Orthorhombic CoPt3Al2 from first principles

The starting structure is that of Pt2Al (Pmma), with the Pt on one of its sites replaced by Co.

VASP relaxed the atoms and the lattice in PBE, with PBE PAW potentials (Al, Co, Pt), a 520 eV cutoff, Gaussian smearing of 0.1 eV and 2×7×5 k-points along the computed cell's own vectors. The spins are collinear and spin–orbit coupling is left out, so no moment has an orbital part. An atom's moment is the part within a sphere round it, so the atoms' moments needn't add up to the cell's. In a test, such moments on V to Ni lay typically 0.2 to 0.4 μB from measured ordered moments. In a test, a search of spin orders like the one below ended with antiparallel spins for three in four known antiferromagnets, and with parallel ones for seven in eight ferromagnets.

Computing times, on virtual CPUs of a shared Intel Xeon server
Method | k-points | Work | Runs | Total CPU time
PBE (VASP) | 2×7×5 | 1 cell of 24 atoms, relaxed | 6 | 5.4 h
A total includes any relaxation, mostly from another method's geometry, and further runs for band edges, spin states, other properties or references, whose cells and meshes can differ.

The PBE formation energy is against the pure elements, each relaxed by the same method, and has no fitted corrections. In a test on known compounds, such values lay typically 0.05 eV per atom from measured enthalpies, and over 0.18 in one case of ten. It doesn't show whether the crystal is stable against other compounds.

Net spin moment of the 24-atom cell: PBE gives 0.00 μB
Formation energy: PBE gives −0.743 eV/atom
Volume: PBE gives 14.14 Å³ per atom

In PBE the state given has antiparallel spins that cancel, and no gap or one of under 0.1 eV. Its spins started with sizes of 2.5 μB on Co. The crystal was first relaxed from a start with parallel spins, and two other patterns of signs were then tried at that geometry. The lower lay 9 meV per atom of Co below the first state, so it was relaxed in its turn and is the one given. The first had parallel spins, with a net moment of 5.06 μB for this cell. So small a difference leaves the true order open. The relaxation kept the symmetry of the atoms and their starting spins. Any distortions of under 0.02 Å were then averaged out.

The crystal is orthorhombic (Pmma). Its 24-atom cell in POSCAR format:
CoPt3Al2
1.0
15.9642 0 0
0 3.9686 0
0 0 5.3575
Al Co Pt
8 4 12
Direct
0.75 0 0.1813
0.25 0 0.8187
0.5907 0 0.6839
0.4093 0 0.3161
0.9093 0 0.6839
0.0907 0 0.3161
0.5 0.5 0
0 0.5 0
0.1749 0.5 0.5741
0.8251 0.5 0.4259
0.3251 0.5 0.5741
0.6749 0.5 0.4259
0.341 0.5 0.0686
0.659 0.5 0.9314
0.25 0 0.3251
0.75 0 0.6749
0.841 0.5 0.9314
0.159 0.5 0.0686
0.5 0.5 0.5
0 0.5 0.5
0.5769 0 0.2053
0.4231 0 0.7947
0.9231 0 0.2053
0.0769 0 0.7947

Spin moments in μB, in the same order of atoms:
PBE: 0.02 −0.02 0.01 −0.01 0.01 −0.01 0.00 0.00 1.38 −1.38 1.38 −1.38 0.03 −0.03 0.04 −0.04 −0.03 0.03 0.00 0.00 −0.02 0.02 −0.02 0.02